Relaxed structures: InAl2P3

In InAl2P3 at 8 GPa, every Al atom was replaced by B or Ga. Each began in the structure of InAl2P3, and the atoms and the lattice relaxed at 8 GPa within its symmetry.

InB2P3 (P3m1), at 8 GPa, relaxed in PBE (VASP):
{"group": "P3m1", "cell": {"a": 3.097, "c": 10.346}, "sites": [["B", "1b", "1/3", "2/3", 0.6252], ["B", "1c", "2/3", "1/3", 0.3725], ["In", "1a", 0, 0, 0.9418], ["P", "1a", 0, 0, 0.6871], ["P", "1b", "1/3", "2/3", 0.4365], ["P", "1c", "2/3", "1/3", 0.187]]}

InGa2P3 (P3m1), at 8 GPa, relaxed in PBE (VASP):
{"group": "P3m1", "cell": {"a": 3.871, "c": 9.549}, "sites": [["Ga", "1b", "1/3", "2/3", 0.6597], ["Ga", "1c", "2/3", "1/3", 0.341], ["In", "1a", 0, 0, 0.9966], ["P", "1a", 0, 0, 0.736], ["P", "1b", "1/3", "2/3", 0.4169], ["P", "1c", "2/3", "1/3", 0.0998]]}
